Tetragonal Pd6SbTe2 from first principles

The starting structure is a calculated one, made by putting other elements into a structure from the Materials Project or the Crystallography Open Database and relaxing it with the learned potential PET-OMat.

Structure relaxed by r2SCAN in our DFT code. Relaxed separately: the hybrid HSE06 (our DFT code), PBEsol (our DFT code) and the machine-learned potential PET-OMat-S.

Computing times, on virtual CPUs of a shared AMD EPYC server
Method | k-points | One run
r2SCAN (our DFT code) | 8×8×8 | 2.2 min on 1 CPU
r2SCAN (VASP) | 8×8×8 | not given
PBEsol (our DFT code) | 8×8×8 | 84 s on 1 CPU
r2SCAN-L (VASP) | 8×8×8 | not given
r2SCAN+rVV10 (VASP) | 8×8×8 | not given
HSE06 (our DFT code) | 8×8×8 | 86 s on 16 CPUs
HISS (our DFT code) | 8×8×8 | 79 s on 16 CPUs
PET-OMat-S | n/a | under 1 s on 1 CPU
One run is the wall time to compute the 9-atom cell from scratch, at fixed geometry with those k-points, plus any analysis of its bands, orbitals and charges, which differs between methods.

A machine-learned potential finds that this structure, once disturbed, distorts and gains at least 10 meV per atom. HSE06 tends to make a metal's bands too wide and its moments too large, so a GGA is often nearer to measurement. The density of states is a broadened average over interpolated bands, and can be 20% or more from the value at the Fermi level itself.

The crystal is tetragonal (I4mm). Its primitive cell in POSCAR format:
Pd6SbTe2
1.0
0 -4.1246 0
-4.1246 0 0
2.0623 -2.0623 -10.1477
Pd Sb Te
6 1 2
Direct
0.9991 0.0009 0.0017
0.3027 0.6973 0.3946
0.5931 0.9069 0.8138
0.0931 0.4069 0.8138
0.9044 0.5956 0.1911
0.4044 0.0956 0.1911
0.4974 0.5026 0.0052
0.1739 0.8261 0.6522
0.8162 0.1838 0.3676

At 0 K, PBEsol finds no imaginary vibration at the zone centre, though PET-OMat-S finds a vibration that is very soft or unstable.

Property | r2SCAN | HSE06 | PBEsol | PET-OMat-S
Formation energy (eV/atom) | −0.375 | −0.545 | −0.375 | −0.378
Volume per atom (Å³) | 19.18 | 19.04 | 18.58 | 19.55
Bulk modulus (GPa) | n/a | n/a | n/a | 90
Density of states at E_F (states/eV per atom) | 0.49 | 0.33 | 0.58 | n/a
Highest phonon at Γ (cm⁻¹) | n/a | n/a | 213 | 193

It has no band gap in r2SCAN. It has none in HSE06 or HISS either.